Relaxed structures: CsRbHgSn

One point defect at a time was put into CsRbHgSn: Cs-on-Rb antisite; Hg vacancy; Hg interstitial. The perfect cell has 32 atoms. Its lattice was held, and the atoms relaxed.

CsRbHgSn (Amm2), relaxed in r2SCAN:
{"group": "Amm2", "cell": {"a": 7.128, "b": 11.755, "c": 8.489}, "sites": [["Cs", "4d", 0, 0.167, 0.9943], ["Hg", "4c", 0.25, 0, 0.6507], ["Rb", "4e", 0.5, 0.1667, 0.3134], ["Sn", "2a", 0, 0, 0.4023], ["Sn", "2b", 0.5, 0, 0.9]]}

A neutral Cs-on-Rb antisite in CsRbHgSn (Amm2), 32-atom cell, relaxed in r2SCAN:
32
Lattice="-7.1279 0 -8.4892 -7.1279 0 8.4892 0 11.7549 0" pbc="T T T"
Sn -7.092 0.016 -5.079
Cs -7.131 3.932 -4.303
Cs -7.121 7.861 -4.271
Hg -8.88 11.726 -2.972
Hg -5.321 11.699 -2.97
Rb -3.564 3.907 -1.605
Rb -10.692 3.95 -1.563
Rb -3.564 7.832 -1.589
Rb -10.692 7.856 -1.584
Sn -10.692 0.007 -0.881
Sn -7.102 5.838 -0.819
Sn -3.564 11.729 -0.841
Cs -7.139 1.922 -0.075
Cs -7.116 9.753 -0.026
Hg -12.483 5.867 1.276
Hg -8.901 5.867 1.276
Hg -5.333 5.919 1.301
Hg -1.795 5.919 1.301
Cs -3.564 2.005 2.648
Rb -10.692 9.79 2.641
Rb -10.692 1.955 2.655
Rb -3.564 9.832 2.666
Sn -7.164 0.016 3.41
Sn -10.692 5.883 3.384
Sn -3.564 6.021 3.427
Cs -7.125 3.932 4.186
Cs -7.135 7.861 4.218
Hg -8.935 11.699 5.519
Hg -5.376 11.726 5.517
Sn -7.154 5.838 7.671
Cs -7.117 1.922 8.414
Cs -7.14 9.753 8.463

A neutral Cs-on-Rb antisite in CsRbHgSn (Amm2), 32-atom cell, relaxed in PBEsol:
32
Lattice="-6.999 0 -8.3808 -6.999 0 8.3808 0 11.5599 0" pbc="T T T"
Sn -6.973 0.021 -5.047
Cs -7.003 3.857 -4.237
Cs -6.996 7.74 -4.211
Hg -8.722 11.532 -2.928
Hg -5.229 11.506 -2.933
Rb -3.5 3.822 -1.594
Rb -10.499 3.86 -1.561
Rb -10.499 7.748 -1.576
Rb -3.5 7.725 -1.583
Sn -10.499 0.011 -0.827
Sn -6.977 5.748 -0.843
Sn -3.5 11.543 -0.799
Cs -7.008 1.906 -0.061
Cs -6.988 9.587 -0.018
Hg -12.257 5.771 1.264
Hg -8.74 5.771 1.264
Hg -5.239 5.812 1.283
Hg -1.76 5.812 1.283
Rb -10.499 1.948 2.609
Cs -3.5 1.972 2.604
Rb -10.499 9.606 2.596
Rb -3.5 9.634 2.615
Sn -7.025 0.021 3.334
Sn -10.499 5.786 3.379
Sn -3.5 5.903 3.415
Cs -6.995 3.857 4.144
Cs -7.003 7.74 4.17
Hg -8.769 11.506 5.448
Hg -5.276 11.532 5.453
Sn -7.021 5.748 7.538
Cs -6.99 1.906 8.319
Cs -7.011 9.587 8.363

A neutral Hg vacancy in CsRbHgSn (Amm2), 32-atom cell, spin-polarized, relaxed in r2SCAN:
31
Lattice="-7.1279 0 -8.4892 -7.1279 0 8.4892 0 11.7549 0" pbc="T T T"
Sn -7.041 0 -5.11
Cs -7.179 3.914 -4.277
Cs -7.179 7.841 -4.277
Hg -9.029 0 -3.178
Hg -5.354 0 -2.954
Sn -11.336 0 -1.706
Rb -10.775 3.922 -1.662
Rb -10.775 7.833 -1.662
Rb -3.547 3.923 -1.567
Rb -3.547 7.832 -1.567
Sn -3.559 0 -0.894
Sn -7.18 5.877 -0.822
Cs -7.142 1.973 -0.042
Cs -7.142 9.782 -0.042
Hg -12.492 5.877 1.293
Hg -8.951 5.877 1.3
Hg -5.363 5.877 1.262
Hg -1.78 5.877 1.254
Rb -3.468 1.973 2.635
Rb -3.468 9.782 2.635
Rb -10.838 2.022 2.762
Rb -10.838 9.733 2.762
Sn -10.721 5.877 3.429
Sn -3.569 5.877 3.359
Cs -7.096 3.898 4.206
Cs -7.096 7.857 4.206
Sn -6.212 0 4.37
Hg -8.667 0 5.644
Sn -7.115 5.877 7.648
Cs -7.143 1.972 8.431
Cs -7.143 9.783 8.431

A neutral Hg vacancy in CsRbHgSn (Amm2), 32-atom cell, spin-polarized, relaxed in PBEsol:
31
Lattice="-6.999 0 -8.3808 -6.999 0 8.3808 0 11.5599 0" pbc="T T T"
Sn -6.918 0 -5.09
Cs -7.034 3.838 -4.212
Cs -7.034 7.722 -4.212
Hg -8.866 0 -3.144
Hg -5.278 0 -2.914
Sn -11.188 0 -1.712
Rb -10.566 3.837 -1.632
Rb -3.486 3.837 -1.564
Rb -10.566 7.723 -1.632
Rb -3.486 7.723 -1.564
Sn -3.513 0 -0.842
Sn -7.028 5.78 -0.841
Cs -7.013 1.952 -0.023
Cs -7.013 9.608 -0.023
Hg -12.272 5.78 1.274
Hg -8.774 5.78 1.283
Hg -5.252 5.78 1.261
Hg -1.747 5.78 1.251
Rb -3.418 1.966 2.583
Rb -3.418 9.594 2.583
Rb -10.606 1.995 2.717
Rb -10.606 9.565 2.717
Sn -10.524 5.78 3.409
Sn -3.494 5.78 3.371
Cs -6.962 3.826 4.166
Cs -6.962 7.734 4.166
Sn -6.114 0 4.282
Hg -8.547 0 5.566
Sn -6.997 5.78 7.517
Cs -7.017 1.947 8.334
Cs -7.017 9.613 8.334

A neutral Hg interstitial in CsRbHgSn (Amm2), 32-atom cell, relaxed in r2SCAN:
33
Lattice="-7.1279 0 -8.4892 -7.1279 0 8.4892 0 11.7549 0" pbc="T T T"
Cs -7.089 9.553 -8.365
Sn -7.222 11.68 -5.008
Cs -6.919 3.812 -4.322
Cs -7.248 7.776 -4.206
Hg -3.644 1.73 -3.779
Hg -9.033 11.713 -2.948
Hg -5.575 11.331 -2.802
Rb -10.772 3.751 -2.092
Rb -10.772 7.747 -1.582
Rb -3.644 7.894 -1.535
Rb -3.644 4.146 -1.396
Sn -7.364 5.62 -0.812
Sn -3.644 11.554 -0.767
Sn -10.772 11.668 -0.824
Cs -7.094 1.722 -0.087
Cs -0.194 1.722 -0.087
Cs -7.327 9.553 0.124
Hg -5.532 5.732 1.258
Hg -1.757 5.732 1.258
Hg -12.52 6.096 1.334
Hg -9.024 6.096 1.334
Rb -10.772 2.888 1.578
Rb -3.644 1.852 2.627
Rb -3.644 9.715 2.716
Rb -10.772 10.303 2.712
Sn -3.644 5.832 3.264
Sn -10.772 6.46 3.443
Sn -7.195 11.68 3.481
Cs -7.497 3.812 4.167
Cs -7.169 7.776 4.283
Hg -5.384 11.713 5.541
Hg -8.842 11.331 5.687
Sn -7.052 5.62 7.678

A neutral Hg interstitial in CsRbHgSn (Amm2), 32-atom cell, relaxed in PBEsol:
33
Lattice="-6.999 0 -8.3808 -6.999 0 8.3808 0 11.5599 0" pbc="T T T"
Cs -6.964 9.4 -8.262
Sn -7.057 11.514 -4.999
Cs -6.785 3.74 -4.241
Cs -7.111 7.666 -4.149
Hg -3.579 1.661 -3.727
Hg -8.852 11.519 -2.935
Hg -5.491 11.145 -2.753
Rb -10.578 3.669 -2.057
Rb -10.578 7.622 -1.58
Rb -3.579 7.787 -1.506
Rb -3.579 4.063 -1.387
Sn -7.226 5.544 -0.834
Sn -10.578 11.449 -0.815
Sn -3.579 11.383 -0.722
Cs -6.966 1.722 -0.089
Cs -0.191 1.722 -0.089
Cs -7.192 9.4 0.118
Hg -5.439 5.643 1.257
Hg -1.719 5.643 1.257
Hg -12.295 5.97 1.325
Hg -8.86 5.97 1.325
Rb -10.578 2.775 1.577
Rb -3.579 1.874 2.58
Rb -3.579 9.557 2.673
Rb -10.578 10.069 2.665
Sn -3.579 5.767 3.267
Sn -7.099 11.514 3.381
Sn -10.578 6.296 3.45
Cs -7.371 3.74 4.14
Cs -7.045 7.666 4.232
Hg -5.304 11.519 5.445
Hg -8.665 11.145 5.627
Sn -6.93 5.544 7.547
